Relaxed structures: Zn2SiO4

In Zn2SiO4, one Zn atom in 8 (site 2 of 3) was replaced by Co or As. All runs used one cell of 28 atoms, in which the atoms and the lattice relaxed.

Zn2SiO4 (Imma), relaxed in optB88-vdW (SIESTA):
{"group": "Imma", "cell": {"a": 5.795, "b": 11.619, "c": 8.464}, "sites": [["O", "4e", 0, 0.25, 0.211], ["O", "4e", 0, 0.25, 0.7153], ["O", "8h", 0, 0.0112, 0.7449], ["O", "16j", 0.2377, 0.1231, 0.5067], ["Si", "8h", 0, 0.1198, 0.6168], ["Zn", "4a", 0, 0, 0], ["Zn", "4e", 0, 0.25, 0.9658], ["Zn", "8g", 0.25, 0.1266, 0.25]]}

Co substituting for Zn (site 2 of 3) in Zn2SiO4 (Imma), 1 in 8, spin-polarized, relaxed in r2SCAN (VASP):
{"group": "Imm2", "cell": {"a": 5.752, "b": 11.512, "c": 8.381}, "sites": [["Co", "2b", 0, 0.5, 0.0307], ["O", "2a", 0, 0, 0.2148], ["O", "2a", 0, 0, 0.715], ["O", "2b", 0, 0.5, 0.2843], ["O", "2b", 0, 0.5, 0.7879], ["O", "4d", 0, 0.2379, 0.743], ["O", "4d", 0, 0.2619, 0.2569], ["O", "8e", 0.2363, 0.127, 0.5083], ["O", "8e", 0.2364, 0.373, 0.4915], ["Si", "4d", 0, 0.1292, 0.617], ["Si", "4d", 0, 0.3708, 0.3827], ["Zn", "2a", 0, 0, 0.9689], ["Zn", "4d", 0, 0.2511, 0.0005], ["Zn", "8e", 0.2498, 0.1245, 0.2498]]}

Co substituting for Zn (site 2 of 3) in Zn2SiO4 (Imma), 1 in 8, spin-polarized, relaxed in PBEsol (VASP):
{"group": "Imm2", "cell": {"a": 5.761, "b": 11.509, "c": 8.367}, "sites": [["Co", "2b", 0, 0.5, 0.0302], ["O", "2a", 0, 0, 0.2142], ["O", "2a", 0, 0, 0.7169], ["O", "2b", 0, 0.5, 0.2822], ["O", "2b", 0, 0.5, 0.7901], ["O", "4d", 0, 0.2388, 0.7437], ["O", "4d", 0, 0.2608, 0.256], ["O", "8e", 0.2372, 0.373, 0.4921], ["O", "8e", 0.2373, 0.1262, 0.5076], ["Si", "4d", 0, 0.1292, 0.617], ["Si", "4d", 0, 0.3705, 0.3823], ["Zn", "2a", 0, 0, 0.9691], ["Zn", "4d", 0, 0.2518, 0.0007], ["Zn", "8e", 0.2498, 0.1245, 0.2498]]}

Co substituting for Zn (site 2 of 3) in Zn2SiO4 (Imma), 1 in 8, spin-polarized, relaxed in optB88-vdW (SIESTA):
{"group": "Imm2", "cell": {"a": 5.802, "b": 11.609, "c": 8.441}, "sites": [["Co", "2b", 0, 0.5, 0.0325], ["O", "2a", 0, 0, 0.2119], ["O", "2a", 0, 0, 0.716], ["O", "2b", 0, 0.5, 0.2832], ["O", "2b", 0, 0.5, 0.7906], ["O", "4d", 0, 0.2389, 0.7448], ["O", "4d", 0, 0.2608, 0.2553], ["O", "8e", 0.2376, 0.1263, 0.5068], ["O", "8e", 0.2376, 0.373, 0.4931], ["Si", "4d", 0, 0.1299, 0.6166], ["Si", "4d", 0, 0.37, 0.3829], ["Zn", "2a", 0, 0, 0.9664], ["Zn", "4d", 0, 0.2513, 0.0004], ["Zn", "8e", 0.2498, 0.124, 0.2499]]}

As substituting for Zn (site 2 of 3) in Zn2SiO4 (Imma), 1 in 8, relaxed in r2SCAN (VASP):
{"group": "Imm2", "cell": {"a": 5.868, "b": 11.61, "c": 8.521}, "sites": [["As", "2b", 0, 0.5, 0.0166], ["O", "2a", 0, 0, 0.2137], ["O", "2a", 0, 0, 0.7073], ["O", "2b", 0, 0.5, 0.3132], ["O", "2b", 0, 0.5, 0.8008], ["O", "4d", 0, 0.2354, 0.7415], ["O", "4d", 0, 0.2695, 0.2578], ["O", "8e", 0.2246, 0.1297, 0.4975], ["O", "8e", 0.2367, 0.37, 0.4993], ["Si", "4d", 0, 0.1295, 0.6139], ["Si", "4d", 0, 0.3707, 0.3932], ["Zn", "2a", 0, 0, 0.9721], ["Zn", "4d", 0, 0.2507, 0.9968], ["Zn", "8e", 0.2401, 0.1307, 0.2457]]}

As substituting for Zn (site 2 of 3) in Zn2SiO4 (Imma), 1 in 8, relaxed in PBEsol (VASP):
{"group": "Imm2", "cell": {"a": 5.827, "b": 11.637, "c": 8.58}, "sites": [["As", "2b", 0, 0.5, 0.0191], ["O", "2a", 0, 0, 0.2142], ["O", "2a", 0, 0, 0.7075], ["O", "2b", 0, 0.5, 0.3105], ["O", "2b", 0, 0.5, 0.8018], ["O", "4d", 0, 0.2364, 0.7409], ["O", "4d", 0, 0.2683, 0.2583], ["O", "8e", 0.2302, 0.129, 0.499], ["O", "8e", 0.2382, 0.3708, 0.4994], ["Si", "4d", 0, 0.1296, 0.6142], ["Si", "4d", 0, 0.3705, 0.3922], ["Zn", "2a", 0, 0, 0.9732], ["Zn", "4d", 0, 0.2482, 0.9938], ["Zn", "8e", 0.2409, 0.1301, 0.2453]]}

As substituting for Zn (site 2 of 3) in Zn2SiO4 (Imma), 1 in 8, relaxed in optB88-vdW (SIESTA):
{"group": "Imm2", "cell": {"a": 5.91, "b": 11.684, "c": 8.601}, "sites": [["As", "2b", 0, 0.5, 0.0233], ["O", "2a", 0, 0, 0.2103], ["O", "2a", 0, 0, 0.7101], ["O", "2b", 0, 0.5, 0.3087], ["O", "2b", 0, 0.5, 0.7974], ["O", "4d", 0, 0.238, 0.7449], ["O", "4d", 0, 0.2676, 0.2549], ["O", "8e", 0.2254, 0.1307, 0.4976], ["O", "8e", 0.2385, 0.371, 0.4991], ["Si", "4d", 0, 0.1313, 0.6159], ["Si", "4d", 0, 0.3694, 0.3921], ["Zn", "2a", 0, 0, 0.9675], ["Zn", "4d", 0, 0.2502, 0.9985], ["Zn", "8e", 0.2423, 0.1283, 0.2458]]}
